Relaxed structures: GeSi9C2

In GeSi9C2, one Si atom in 36 (site 2 of 9) was replaced by P or Pb. All runs used one cell of 48 atoms, in which the atoms and the lattice relaxed.

GeSi9C2 (Pmm2), relaxed in PBEsol:
{"group": "Pmm2", "cell": {"a": 3.599, "b": 3.603, "c": 15.186}, "sites": [["C", "1b", 0, 0.5, 0.3595], ["C", "1c", 0.5, 0, 0.4748], ["Ge", "1b", 0, 0.5, 0.0111], ["Si", "1a", 0, 0, 0.1082], ["Si", "1a", 0, 0, 0.4171], ["Si", "1a", 0, 0, 0.7263], ["Si", "1b", 0, 0.5, 0.6332], ["Si", "1c", 0.5, 0, 0.2011], ["Si", "1c", 0.5, 0, 0.8205], ["Si", "1d", 0.5, 0.5, 0.296], ["Si", "1d", 0.5, 0.5, 0.5383], ["Si", "1d", 0.5, 0.5, 0.9139]]}

GeSi9C2 (Pmm2), relaxed in HSE06:
{"group": "Pmm2", "cell": {"a": 3.595, "b": 3.595, "c": 15.286}, "sites": [["C", "1a", 0, 0, 0.5237], ["C", "1d", 0.5, 0.5, 0.6419], ["Ge", "1d", 0.5, 0.5, 0.9897], ["Si", "1a", 0, 0, 0.1789], ["Si", "1a", 0, 0, 0.8009], ["Si", "1b", 0, 0.5, 0.2721], ["Si", "1b", 0, 0.5, 0.5828], ["Si", "1b", 0, 0.5, 0.8933], ["Si", "1c", 0.5, 0, 0.0861], ["Si", "1c", 0.5, 0, 0.4587], ["Si", "1c", 0.5, 0, 0.707], ["Si", "1d", 0.5, 0.5, 0.3649]]}

P substituting for Si (site 2 of 9) in GeSi9C2 (Pmm2), 1 in 36, relaxed in r2SCAN:
{"group": "Fmm2", "cell": {"a": 7.204, "b": 14.43, "c": 30.394}, "sites": [["C", "4a", 0, 0, 0.2381], ["C", "4a", 0, 0, 0.7378], ["C", "8c", 0, 0.2488, 0.7374], ["C", "16e", 0.2478, 0.1238, 0.1783], ["Ge", "16e", 0.2468, 0.1249, 0.0056], ["P", "4a", 0, 0, 0.1005], ["Si", "4a", 0, 0, 0.4105], ["Si", "4a", 0, 0, 0.6006], ["Si", "4a", 0, 0, 0.9099], ["Si", "8b", 0.25, 0.25, 0.0535], ["Si", "8b", 0.25, 0.25, 0.2082], ["Si", "8b", 0.25, 0.25, 0.3642], ["Si", "8c", 0, 0.1233, 0.4579], ["Si", "8c", 0, 0.1246, 0.7701], ["Si", "8c", 0, 0.1248, 0.9564], ["Si", "8c", 0, 0.1256, 0.2701], ["Si", "8c", 0, 0.1257, 0.6472], ["Si", "8c", 0, 0.1257, 0.1469], ["Si", "8c", 0, 0.2486, 0.4111], ["Si", "8c", 0, 0.2498, 0.0994], ["Si", "8d", 0.2483, 0, 0.0542], ["Si", "8d", 0.2491, 0, 0.3634], ["Si", "8d", 0.2494, 0, 0.2087], ["Si", "16e", 0.25, 0.1255, 0.8173]]}

P substituting for Si (site 2 of 9) in GeSi9C2 (Pmm2), 1 in 36, relaxed in PBEsol:
{"group": "Fmm2", "cell": {"a": 7.207, "b": 14.424, "c": 30.151}, "sites": [["C", "4a", 0, 0, 0.2372], ["C", "4a", 0, 0, 0.7369], ["C", "8c", 0, 0.2487, 0.7364], ["C", "16e", 0.2478, 0.1239, 0.1792], ["Ge", "16e", 0.2462, 0.1247, 0.006], ["P", "4a", 0, 0, 0.1019], ["Si", "4a", 0, 0, 0.4101], ["Si", "4a", 0, 0, 0.6019], ["Si", "4a", 0, 0, 0.9091], ["Si", "8b", 0.25, 0.25, 0.0542], ["Si", "8b", 0.25, 0.25, 0.2082], ["Si", "8b", 0.25, 0.25, 0.3635], ["Si", "8c", 0, 0.123, 0.458], ["Si", "8c", 0, 0.1246, 0.7686], ["Si", "8c", 0, 0.1246, 0.9561], ["Si", "8c", 0, 0.1258, 0.1484], ["Si", "8c", 0, 0.1258, 0.6489], ["Si", "8c", 0, 0.1259, 0.2685], ["Si", "8c", 0, 0.2482, 0.4108], ["Si", "8c", 0, 0.25, 0.6005], ["Si", "8d", 0.2479, 0, 0.0552], ["Si", "8d", 0.2487, 0, 0.3625], ["Si", "8d", 0.2494, 0, 0.2088], ["Si", "16e", 0.2499, 0.1257, 0.3161]]}

P substituting for Si (site 2 of 9) in GeSi9C2 (Pmm2), 1 in 36, relaxed in HSE06:
{"group": "Fmm2", "cell": {"a": 7.199, "b": 14.412, "c": 30.28}, "sites": [["C", "4a", 0, 0, 0.2626], ["C", "4a", 0, 0, 0.7624], ["C", "8c", 0, 0.2488, 0.2631], ["C", "16e", 0.2478, 0.1238, 0.8212], ["Ge", "16e", 0.2466, 0.1248, 0.9942], ["P", "4a", 0, 0, 0.8988], ["Si", "4a", 0, 0, 0.0905], ["Si", "4a", 0, 0, 0.3986], ["Si", "4a", 0, 0, 0.5898], ["Si", "8b", 0.25, 0.25, 0.1362], ["Si", "8b", 0.25, 0.25, 0.2918], ["Si", "8b", 0.25, 0.25, 0.446], ["Si", "8c", 0, 0.1232, 0.5422], ["Si", "8c", 0, 0.1247, 0.2307], ["Si", "8c", 0, 0.1247, 0.0438], ["Si", "8c", 0, 0.1257, 0.8522], ["Si", "8c", 0, 0.1257, 0.7307], ["Si", "8c", 0, 0.1257, 0.3519], ["Si", "8c", 0, 0.2485, 0.5891], ["Si", "8c", 0, 0.2499, 0.8999], ["Si", "8d", 0.2481, 0, 0.9452], ["Si", "8d", 0.249, 0, 0.637], ["Si", "8d", 0.2494, 0, 0.7912], ["Si", "16e", 0.25, 0.1256, 0.6834]]}

Pb substituting for Si (site 2 of 9) in GeSi9C2 (Pmm2), 1 in 36, relaxed in r2SCAN:
{"group": "Fmm2", "cell": {"a": 7.233, "b": 14.49, "c": 30.786}, "sites": [["C", "4a", 0, 0, 0.2386], ["C", "4a", 0, 0, 0.7388], ["C", "8c", 0, 0.2486, 0.2396], ["C", "16e", 0.2482, 0.1263, 0.6805], ["Ge", "16e", 0.2447, 0.1289, 0.5035], ["Pb", "4a", 0, 0, 0.0964], ["Si", "4a", 0, 0, 0.4108], ["Si", "4a", 0, 0, 0.6], ["Si", "4a", 0, 0, 0.9113], ["Si", "8b", 0.25, 0.25, 0.0541], ["Si", "8b", 0.25, 0.25, 0.2103], ["Si", "8b", 0.25, 0.25, 0.3629], ["Si", "8c", 0, 0.1237, 0.2715], ["Si", "8c", 0, 0.1249, 0.6468], ["Si", "8c", 0, 0.125, 0.7715], ["Si", "8c", 0, 0.1253, 0.957], ["Si", "8c", 0, 0.1292, 0.4545], ["Si", "8c", 0, 0.1322, 0.1498], ["Si", "8c", 0, 0.2471, 0.9088], ["Si", "8c", 0, 0.2488, 0.6002], ["Si", "8d", 0.2239, 0, 0.5474], ["Si", "8d", 0.2494, 0, 0.8645], ["Si", "8d", 0.2496, 0, 0.7093], ["Si", "16e", 0.2495, 0.124, 0.3179]]}

Pb substituting for Si (site 2 of 9) in GeSi9C2 (Pmm2), 1 in 36, relaxed in PBEsol:
{"group": "Fmm2", "cell": {"a": 7.226, "b": 14.505, "c": 30.473}, "sites": [["C", "4a", 0, 0, 0.2373], ["C", "4a", 0, 0, 0.7377], ["C", "8c", 0, 0.2482, 0.2385], ["C", "16e", 0.2475, 0.1261, 0.6819], ["Ge", "16e", 0.2439, 0.1298, 0.504], ["Pb", "4a", 0, 0, 0.0976], ["Si", "4a", 0, 0, 0.4102], ["Si", "4a", 0, 0, 0.6024], ["Si", "4a", 0, 0, 0.9108], ["Si", "8b", 0.25, 0.25, 0.0557], ["Si", "8b", 0.25, 0.25, 0.2106], ["Si", "8b", 0.25, 0.25, 0.3613], ["Si", "8c", 0, 0.1233, 0.2691], ["Si", "8c", 0, 0.1249, 0.769], ["Si", "8c", 0, 0.1255, 0.6496], ["Si", "8c", 0, 0.1255, 0.9569], ["Si", "8c", 0, 0.1298, 0.4538], ["Si", "8c", 0, 0.1322, 0.1528], ["Si", "8c", 0, 0.2465, 0.9077], ["Si", "8c", 0, 0.2492, 0.6022], ["Si", "8d", 0.2197, 0, 0.5477], ["Si", "8d", 0.2491, 0, 0.8633], ["Si", "8d", 0.2492, 0, 0.7095], ["Si", "16e", 0.2496, 0.1237, 0.3162]]}

Pb substituting for Si (site 2 of 9) in GeSi9C2 (Pmm2), 1 in 36, relaxed in HSE06:
{"group": "Fmm2", "cell": {"a": 7.222, "b": 14.451, "c": 30.74}, "sites": [["C", "4a", 0, 0, 0.2614], ["C", "4a", 0, 0, 0.7616], ["C", "8c", 0, 0.2487, 0.7607], ["C", "16e", 0.2482, 0.1262, 0.3192], ["Ge", "16e", 0.2445, 0.1289, 0.4963], ["Pb", "4a", 0, 0, 0.9034], ["Si", "4a", 0, 0, 0.0889], ["Si", "4a", 0, 0, 0.3997], ["Si", "4a", 0, 0, 0.5894], ["Si", "8b", 0.25, 0.25, 0.1374], ["Si", "8b", 0.25, 0.25, 0.2897], ["Si", "8b", 0.25, 0.25, 0.4456], ["Si", "8c", 0, 0.1237, 0.729], ["Si", "8c", 0, 0.1248, 0.3527], ["Si", "8c", 0, 0.125, 0.229], ["Si", "8c", 0, 0.1253, 0.043], ["Si", "8c", 0, 0.1293, 0.5456], ["Si", "8c", 0, 0.1317, 0.8498], ["Si", "8c", 0, 0.2469, 0.0914], ["Si", "8c", 0, 0.2488, 0.3993], ["Si", "8d", 0.2242, 0, 0.4522], ["Si", "8d", 0.2493, 0, 0.1357], ["Si", "8d", 0.2496, 0, 0.2906], ["Si", "16e", 0.2496, 0.1239, 0.6825]]}
